Ba2AgAuSn2 (P-6m2)

This crystal was modelled from Ba2MgAuSn2 (P-6m2) by replacing Mg by Ag.

How was it computed?
Our DFT code relaxed the cell in r2SCAN, with our DFT code's soft PAW datasets, plane waves to 500 eV, Gaussian smearing of 0.1 eV. A copy was also relaxed with PBEsol (our DFT code).

Computing times, on virtual CPUs of a shared AMD EPYC server
Method | k-points | One run
r2SCAN (our DFT code) | 9×9×4 | 2 min on 1 CPU
PBEsol (our DFT code) | 9×9×4 | 67 s on 1 CPU
TPSS (VASP) | 9×9×4 | not given
TM (VASP) | 9×9×4 | not given
HSE06 (our DFT code) | 7×7×3 | 71 s on 4 CPUs
One run is the wall time to compute the 6-atom cell from scratch, at fixed geometry with those k-points, plus any analysis of its bands, orbitals and charges, which differs between methods.

The plasma energy is the unscreened one, from the bands' slopes on the Fermi surface, which was sampled on a fine grid of its own, and not on the k-mesh. It is not the plasmon's energy, which is shifted by transitions between bands. Among metals that have been measured, Drude fits to optical data mostly come within 10% of such values for simple and noble metals. They are up to about 40% lower for transition metals and their compounds, and lower still for strongly correlated ones. The mean over directions is a root mean square, and can be far from the value in any one direction: here the values in the basal plane and along c differ by a factor of up to 4.0. Spin-orbit coupling can matter with Au: in tests on metals with 5d elements, it lowered the plasma energy by 5% typically and 17% at most. The resistivity is only the part that phonons cause in a perfect, ordered crystal, by the Boltzmann equation with harmonic phonons and no thermal expansion. In tests, half of 74 compounds measured 1.1 to 2 times r2SCAN's value, or 1.2 to 2.1 times PBEsol's, in part from their defects. A quarter measured more, carbides often several times as much, and a few about a third less than was computed. Spin-orbit coupling is left out, and can matter with Au: in tests with Ta, W, Re, Ir and Pt, leaving it out put the resistivity 4 to 36% low. With a mean free path under about 3 nm a real metal's resistivity begins to saturate. That is left out, and may be why PBEsol puts titanium's and vanadium's about 25% high. Vanadium's is 60% high in r2SCAN, which makes its coupling too strong. The mean over directions is the inverse of the mean conductivity, and is near a polycrystal's value.

Where are the atoms?
data_Ba2AgAuSn2
_symmetry_space_group_name_H-M 'P-6m2'
_symmetry_Int_Tables_number 187
_cell_length_a 4.742
_cell_length_b 4.742
_cell_length_c 10.013
_cell_angle_alpha 90
_cell_angle_beta 90
_cell_angle_gamma 120
loop_
_atom_site_label
_atom_site_fract_x
_atom_site_fract_y
_atom_site_fract_z
Ag1 0.3333 0.6667 0
Sn1 0.3333 0.6667 0.5
Sn2 0.6667 0.3333 0
Ba1 0 0 0.2536
Au1 0.6667 0.3333 0.5

What does the calculation predict?
Method | Formation energy (eV/atom) | Volume per atom (Å³) | Resistivity from phonons at 300 K (mean over directions), in μΩ cm | Drude plasma energy (mean over directions), in eV
r2SCAN | −0.647 | 32.51 | 70.9 | 3.94
PBEsol | −0.585 | 31.02 | 99.2 | 3.75

It has no band gap in r2SCAN. It has none in HSE06 either.

What is known of its stability?
At 0 K, r2SCAN finds no imaginary vibration in a supercell of 108 atoms.